Crystal record: IrRh8 (I4/mmm)

The starting structure is a calculated one from the Open Quantum Materials Database.

How was it computed?
r2SCAN: meta-GGA DFT (our DFT code), gave the structure
HSE06: hybrid DFT (our DFT code), at the r2SCAN geometry
PBEsol: plane-wave DFT (our DFT code), relaxed for itself

Computing times, on virtual CPUs of a shared AMD EPYC server
Method | k-points | One run
r2SCAN (our DFT code) | 10×10×10 | 1.7 min on 1 CPU
r2SCAN (VASP) | 10×10×10 | not given
PBEsol (our DFT code) | 10×10×10 | 64 s on 1 CPU
mTASK (VASP) | 10×10×10 | not given
r2SCAN+D3(BJ)+SOC (our DFT code) | 10×10×10 | 2.2 min on 2 CPUs
HSE06 (our DFT code) | 10×10×10 | 62 s on 16 CPUs
PBEsol+DMFT (w2dynamics) | 10×10×10 | not given
One run is the wall time to compute the 9-atom cell from scratch, at fixed geometry with those k-points, plus any analysis of its bands, orbitals and charges, which differs between methods. DMFT's k-points and times are for primitive cells, which can have fewer atoms, and one run covers its bands and all the iterations of its loop.

HSE06 tends to make a metal's bands too wide and its moments too large, so a GGA is often nearer to measurement. The density of states is a broadened average over interpolated bands, and can be 20% or more from the value at the Fermi level itself.

Where are the atoms?
The crystal is tetragonal (I4/mmm). Its primitive cell in POSCAR format:
IrRh8
1.0
-4.0357 4.0357 1.9021
4.0357 -4.0357 1.9021
4.0357 4.0357 -1.9021
Rh Ir
8 1
Direct
0.3347 0.3347 0.6693
0.6653 0.6653 0.3307
0.3347 0.6653 0
0.6653 0.3347 0
0 0.3326 0.3326
0 0.6674 0.6674
0.3326 0 0.3326
0.6674 0 0.6674
0 0 0

What is known of its stability?
At 0 K, PBEsol finds no imaginary vibration at the zone centre.

What does the calculation predict?
Property | Method and value
Formation energy (eV/atom) | r2SCAN gives −0.009, PBEsol gives −0.009
Volume per atom (Å³) | r2SCAN gives 13.77, PBEsol gives 13.56
Bulk modulus (GPa) | PBEsol gives 306
Density of states at E_F (states/eV per atom) | r2SCAN gives 1.19, HSE06 gives 0.90, PBEsol gives 1.19
Shear modulus (GPa) | PBEsol gives 183
Debye temperature from elasticity (K) | PBEsol gives 505

It has no band gap in r2SCAN, and the states at the Fermi level are mainly Rh d. It has none in HSE06 either. Dynamical mean-field theory (PBEsol+DMFT in w2dynamics; U = 4.5 eV and J = 0.67 eV on Rh d) describes the paramagnet at 600 K. Such results depend on U and J. The paramagnet is a Fermi liquid. It has a mass enhancement of 1.2 and no large unscreened d moment.